Relaxed structures: ScBP2

Hydrostatic pressure was applied to ScBP2. The atoms and the lattice relaxed at each pressure.

ScBP2 (P-3m1), at 2.5 GPa, relaxed in r2SCAN (our DFT code):
{"group": "P-3m1", "cell": {"a": 3.272, "c": 12.767}, "sites": [["B", "2d", "1/3", "2/3", 0.2622], ["P", "1a", 0, 0, 0], ["P", "1b", 0, 0, 0.5], ["P", "2c", 0, 0, 0.3094], ["Sc", "2d", "1/3", "2/3", 0.87]]}

ScBP2 (P-3m1), at 2.5 GPa, relaxed in PBEsol (GPAW):
{"group": "P-3m1", "cell": {"a": 3.244, "c": 12.647}, "sites": [["B", "2d", "1/3", "2/3", 0.2627], ["P", "1a", 0, 0, 0], ["P", "1b", 0, 0, 0.5], ["P", "2c", 0, 0, 0.3096], ["Sc", "2d", "1/3", "2/3", 0.8694]]}

ScBP2 (P-3m1), at 5 GPa, relaxed in r2SCAN (our DFT code):
{"group": "P-3m1", "cell": {"a": 3.251, "c": 12.672}, "sites": [["B", "2d", "1/3", "2/3", 0.2631], ["P", "1a", 0, 0, 0], ["P", "1b", 0, 0, 0.5], ["P", "2c", 0, 0, 0.3102], ["Sc", "2d", "1/3", "2/3", 0.8694]]}

ScBP2 (P-3m1), at 5 GPa, relaxed in PBEsol (GPAW):
{"group": "P-3m1", "cell": {"a": 3.224, "c": 12.56}, "sites": [["B", "2d", "1/3", "2/3", 0.2634], ["P", "1a", 0, 0, 0], ["P", "1b", 0, 0, 0.5], ["P", "2c", 0, 0, 0.3102], ["Sc", "2d", "1/3", "2/3", 0.8687]]}

ScBP2 (P-3m1), at 7.5 GPa, relaxed in r2SCAN (our DFT code):
{"group": "P-3m1", "cell": {"a": 3.232, "c": 12.585}, "sites": [["B", "2d", "1/3", "2/3", 0.2639], ["P", "1a", 0, 0, 0], ["P", "1b", 0, 0, 0.5], ["P", "2c", 0, 0, 0.3108], ["Sc", "2d", "1/3", "2/3", 0.8688]]}

ScBP2 (P-3m1), at 7.5 GPa, relaxed in PBEsol (GPAW):
{"group": "P-3m1", "cell": {"a": 3.206, "c": 12.478}, "sites": [["B", "2d", "1/3", "2/3", 0.264], ["P", "1a", 0, 0, 0], ["P", "1b", 0, 0, 0.5], ["P", "2c", 0, 0, 0.3108], ["Sc", "2d", "1/3", "2/3", 0.8681]]}
